Relaxed structures: BaRuO3

In BaRuO3, one Ru atom in 6 (site 1 of 2) was replaced by Y or Lu. All runs used one cell of 30 atoms, in which the atoms and the lattice relaxed.

Y substituting for Ru (site 1 of 2) in BaRuO3 (R-3m), 1 in 6, relaxed in r2SCAN:
{"group": "R-3m", "cell": {"a": 5.777, "c": 44.77}, "sites": [["Ba", "6c", 0, 0, 0.1416], ["Ba", "6c", 0, 0, 0.2498], ["Ba", "6c", 0, 0, 0.3681], ["O", "18h", 0.0027, 0.5014, 0.247], ["O", "18h", 0.0202, 0.5101, 0.6311], ["O", "18h", 0.0245, 0.5122, 0.1384], ["Ru", "3b", 0, 0, 0.5], ["Ru", "6c", 0, 0, 0.0627], ["Ru", "6c", 0, 0, 0.4435], ["Y", "3a", 0, 0, 0]]}

Y substituting for Ru (site 1 of 2) in BaRuO3 (R-3m), 1 in 6, relaxed in PBEsol:
{"group": "R-3m", "cell": {"a": 5.717, "c": 44.712}, "sites": [["Ba", "6c", 0, 0, 0.1413], ["Ba", "6c", 0, 0, 0.2501], ["Ba", "6c", 0, 0, 0.3689], ["O", "18h", 0.0026, 0.5013, 0.247], ["O", "18h", 0.0182, 0.5091, 0.631], ["O", "18h", 0.0228, 0.5114, 0.1384], ["Ru", "3b", 0, 0, 0.5], ["Ru", "6c", 0, 0, 0.0626], ["Ru", "6c", 0, 0, 0.4435], ["Y", "3a", 0, 0, 0]]}

Y substituting for Ru (site 1 of 2) in BaRuO3 (R-3m), 1 in 6, relaxed in HSE06:
{"group": "R-3m", "cell": {"a": 5.776, "c": 44.23}, "sites": [["Ba", "6c", 0, 0, 0.1415], ["Ba", "6c", 0, 0, 0.2495], ["Ba", "6c", 0, 0, 0.3683], ["O", "18h", 0.0015, 0.5007, 0.2475], ["O", "18h", 0.0197, 0.5098, 0.6308], ["O", "18h", 0.0256, 0.5128, 0.1384], ["Ru", "3b", 0, 0, 0.5], ["Ru", "6c", 0, 0, 0.0624], ["Ru", "6c", 0, 0, 0.4437], ["Y", "3a", 0, 0, 0]]}

Lu substituting for Ru (site 1 of 2) in BaRuO3 (R-3m), 1 in 6, relaxed in r2SCAN:
{"group": "R-3m", "cell": {"a": 5.778, "c": 44.229}, "sites": [["Ba", "6c", 0, 0, 0.1415], ["Ba", "6c", 0, 0, 0.2508], ["Ba", "6c", 0, 0, 0.3651], ["Lu", "3a", 0, 0, 0], ["O", "18h", 0.0026, 0.5013, 0.2478], ["O", "18h", 0.0195, 0.5097, 0.6325], ["O", "18h", 0.0245, 0.5122, 0.138], ["Ru", "3b", 0, 0, 0.5], ["Ru", "6c", 0, 0, 0.0619], ["Ru", "6c", 0, 0, 0.4428]]}

Lu substituting for Ru (site 1 of 2) in BaRuO3 (R-3m), 1 in 6, relaxed in PBEsol:
{"group": "R-3m", "cell": {"a": 5.718, "c": 44.197}, "sites": [["Ba", "6c", 0, 0, 0.1412], ["Ba", "6c", 0, 0, 0.251], ["Ba", "6c", 0, 0, 0.3662], ["Lu", "3a", 0, 0, 0], ["O", "18h", 0.0026, 0.5013, 0.2478], ["O", "18h", 0.0175, 0.5087, 0.6323], ["O", "18h", 0.0228, 0.5114, 0.1381], ["Ru", "3b", 0, 0, 0.5], ["Ru", "6c", 0, 0, 0.0618], ["Ru", "6c", 0, 0, 0.4428]]}

Lu substituting for Ru (site 1 of 2) in BaRuO3 (R-3m), 1 in 6, relaxed in HSE06:
{"group": "R-3m", "cell": {"a": 5.775, "c": 43.892}, "sites": [["Ba", "6c", 0, 0, 0.1415], ["Ba", "6c", 0, 0, 0.2503], ["Ba", "6c", 0, 0, 0.3663], ["Lu", "3a", 0, 0, 0], ["O", "18h", 0.0018, 0.5009, 0.2481], ["O", "18h", 0.0199, 0.51, 0.6317], ["O", "18h", 0.0255, 0.5128, 0.1381], ["Ru", "3b", 0, 0, 0.5], ["Ru", "6c", 0, 0, 0.062], ["Ru", "6c", 0, 0, 0.4432]]}
